Crystal record: TaCrRu2N4 (P3m1)

TaCrRu2N4 was modelled from WMoRu2N4 (P3m1; itself made from MoN by substitution) by replacing Mo by Cr, then replacing W by Ta.

PBEsol: plane-wave DFT (VASP), gave the structure
SevenNet-l3i5: machine-learned potential, relaxed for itself

Computing times, on virtual CPUs of a shared Intel Xeon server
Method | k-points | One run
PBEsol (VASP) | 14×14×3 | 3.1 min on 2 CPUs
SevenNet-l3i5 | n/a | under 1 s on 1 CPU
One run is the wall time to compute the 8-atom cell from scratch, at fixed geometry with those k-points, plus any analysis of its bands, orbitals and charges, which differs between methods.

A machine-learned potential finds that this structure, once disturbed, distorts and gains at least 98 meV per atom. The density of states is a broadened average over interpolated bands, and can be 20% or more from the value at the Fermi level itself. Bulk TaCrRu2N4 was computed with parallel spins. At its relaxed geometry under PBEsol, one antiparallel start ends within 15 meV per magnetic atom, so the true order is left open.

The crystal is trigonal (P3m1). Its primitive cell in extended XYZ format, in Å:
8
Lattice="2.8908 0 0 -1.4454 2.5035 0 0 0 10.8095" pbc="T T T"
N 0 1.669 4.118
N 1.445 0.835 6.404
N 1.445 0.835 9.553
N 0 1.669 1.468
Cr 0 0 5.521
Ru 0 0 8.089
Ru 0 0 10.736
Ta 0 0 2.754

Property | PBEsol | SevenNet-l3i5
Formation energy (eV/atom) | −0.202 | −0.058
Spin moment per atom (μB) | 0.20 | n/a
Volume per atom (Å³) | 9.78 | 10.26
Density of states at E_F (states/eV per atom) | 0.77 | n/a

It has no band gap in PBEsol, and the states at the Fermi level are mainly Ru d and Cr d.

At 0 K, SevenNet-l3i5 finds it unstable, with imaginary vibration at the zone centre (down to 109i cm⁻¹).